Crystal record: LaIn3Cu4O8 (R-3m)

This crystal was built from LaCuO2 (R-3m) by replacing 75% of the La by In in an ordered pattern.

How was it computed?
The geometry is from r2SCAN (VASP, 520 eV cutoff) under symmetry constraints. Single-point runs followed with the hybrid HSE06 (VASP). Values from PBEsol (VASP) follow a separate relaxation.

Computing times, on virtual CPUs of a shared Intel Xeon server
Method | k-points | One run
r2SCAN (VASP) | 4×4×4 | 4.5 min on 8 CPUs
PBEsol (VASP) | 4×4×4 | 4.4 min on 2 CPUs
TM (VASP) | 4×4×4 | 9.9 min on 4 CPUs
revM11 (VASP) | 2×2×2 | 9.9 min on 4 CPUs
HSE06 (VASP) | 2×2×2 | 6.8 min on 4 CPUs
One run is the wall time to compute the 16-atom cell from scratch, at fixed geometry with those k-points, plus any analysis of its bands, orbitals and charges, which differs between methods.

Where are the atoms?
{"space_group": "R-3m (No. 166, hexagonal axes)", "abc_angstrom": [6.888, 6.888, 17.276], "angles": [90, 90, 120], "sites": [["O", "18h", 0.5132, 0.0264, 0.1051], ["O", "6c", 0, 0, 0.1056], ["Cu", "9e", 0, 0.5, 0], ["Cu", "3a", 0, 0, 0], ["In", "9d", 0, 0.5, 0.5], ["La", "3b", 0, 0, 0.5]]}

La has 6 O at 2.40 Å; In has 6 O at 2.19 to 2.25 Å.

What does the calculation predict?
Band gap (eV): r2SCAN gives 1.14, HSE06 gives 2.12, PBEsol gives 0.88
Formation energy (eV/atom): r2SCAN gives −1.601, PBEsol gives −1.433
Volume per atom (Å³): r2SCAN gives 14.79, PBEsol gives 14.67

In r2SCAN the gap is nearly direct in this ordered cell; the valence edge is mainly Cu d. revM11 typically makes a semiconductor's gap 4.3 eV too wide. The hybrid revM11 in the program VASP disagrees on the band gap, giving 8.08 eV.

What is known of its stability?
At 0 K, PBEsol finds it unstable, with imaginary vibration at the zone centre (down to 29i cm⁻¹).